Monoclinic PbMnTeSe from first principles

This crystal was derived from PbMnSSe (R3m; itself made from PbS by substitution) by replacing S by Te.

How was it computed?
Structure relaxed by PBE in the program VASP. Also run on that structure: the hybrid HSE06 (VASP). Relaxed separately: the machine-learned potential PET-OMat-S.

Computing times, on virtual CPUs of a shared server
Method | k-points | One run
PBE (VASP) | 7×4×4 | not given
r2SCAN (GPAW) | 7×4×4 | 11 min on 8 CPUs
HSE06 (VASP) | 4×3×2 | not given
PET-OMat-S | n/a | under 1 s on 1 CPU
One run is the wall time to compute the 8-atom cell from scratch, at fixed geometry with those k-points, plus any analysis of its bands, orbitals and charges, which differs between methods.

The relaxed crystal lies within 0.1 Å of the higher symmetry R3m. In a test of crystals so near a higher symmetry, about one in twenty had stopped over 1 meV per atom short of its minimum. The HSE06 k-mesh misses a band edge, which was reached by a step of 0.37 eV along the PBE bands. Spin-orbit coupling is left out of the properties listed below, though the crystal holds Pb and Te. The formation energy's elemental references include antiferromagnetic fcc Mn. Bulk PbMnTeSe was computed with one antiparallel order, which can lower its symmetry. At its relaxed geometry under PBE, the parallel order ends about 35 meV per magnetic atom higher, and no other order was tried.

Where are the atoms?
The crystal is monoclinic (Cm). Its 8-atom cell in POSCAR format:
PbMnTeSe
1.0
-4.1895 0 0
0 -7.2779 -0.0103
0 -2.454 7.071
Te Mn Se Pb
2 2 2 2
Direct
0 0.237 0.2868
0.5 0.737 0.2868
0.5 0.9936 0.5218
0 0.4936 0.5217
0 0.7648 0.7037
0.5 0.2648 0.7037
0 0.0046 0.9877
0.5 0.5046 0.9878

What does the calculation predict?
Method | Band gap (eV) | Formation energy (eV/atom) | Volume per atom (Å³) | Bulk modulus (GPa)
PBE | 0.08 | −0.323 | 26.96 | n/a
HSE06 | 0.63 | n/a | n/a | n/a
PET-OMat-S | n/a | −0.330 | 27.21 | 48

Local-orbital LDA in the program SIESTA disagrees on the formation energy, giving −0.138 eV/atom.

What is known of its stability?
At 0 K, PET-OMat-S finds no imaginary vibration in a supercell of 16 atoms.